Relaxed structures: TiNb2Sb

In TiNb2Sb, every Nb atom was replaced by V, Mo or Ta. Each began in the structure of TiNb2Sb, and the atoms and the lattice relaxed within its symmetry.

TiNb2Sb (Ama2), relaxed in PBEsol:
{"group": "Ama2", "cell": {"a": 5.213, "b": 7.348, "c": 7.379}, "sites": [["Nb", "4a", 0, 0, 0.6159], ["Nb", "4b", 0.25, 0.1231, 0.2478], ["Sb", "4b", 0.25, 0.2432, 0.8717], ["Ti", "4b", 0.25, 0.3718, 0.5008]]}

TiV2Sb (Ama2), relaxed in PBEsol:
{"group": "Ama2", "cell": {"a": 4.991, "b": 6.979, "c": 7.023}, "sites": [["Sb", "4b", 0.25, 0.2524, 0.8717], ["Ti", "4b", 0.25, 0.3724, 0.4963], ["V", "4a", 0, 0, 0.6208], ["V", "4b", 0.25, 0.1276, 0.2474]]}

TiMo2Sb (Ama2), relaxed in PBEsol:
{"group": "Ama2", "cell": {"a": 5.093, "b": 7.129, "c": 7.135}, "sites": [["Mo", "4a", 0, 0, 0.6184], ["Mo", "4b", 0.25, 0.1244, 0.2485], ["Sb", "4b", 0.25, 0.2445, 0.8717], ["Ti", "4b", 0.25, 0.3723, 0.4977]]}

TiTa2Sb (Ama2), relaxed in PBEsol:
{"group": "Ama2", "cell": {"a": 5.244, "b": 7.329, "c": 7.359}, "sites": [["Sb", "4b", 0.25, 0.2404, 0.8714], ["Ta", "4a", 0, 0, 0.614], ["Ta", "4b", 0.25, 0.1231, 0.2499], ["Ti", "4b", 0.25, 0.3707, 0.5009]]}

TiV2Sb (Ama2), held on the lattice of TiNb2Sb, relaxed in r2SCAN:
{"group": "Ama2", "cell": {"a": 5.258, "b": 7.412, "c": 7.447}, "sites": [["Sb", "4b", 0.25, 0.2495, 0.8718], ["Ti", "4b", 0.25, 0.3716, 0.4993], ["V", "4a", 0, 0, 0.6169], ["V", "4b", 0.25, 0.1232, 0.2482]]}

TiV2Sb (Ama2), held on the lattice of TiNb2Sb, relaxed in PBEsol:
{"group": "Ama2", "cell": {"a": 5.211, "b": 7.348, "c": 7.38}, "sites": [["Sb", "4b", 0.25, 0.2505, 0.8718], ["Ti", "4b", 0.25, 0.3721, 0.4988], ["V", "4a", 0, 0, 0.6177], ["V", "4b", 0.25, 0.124, 0.2479]]}
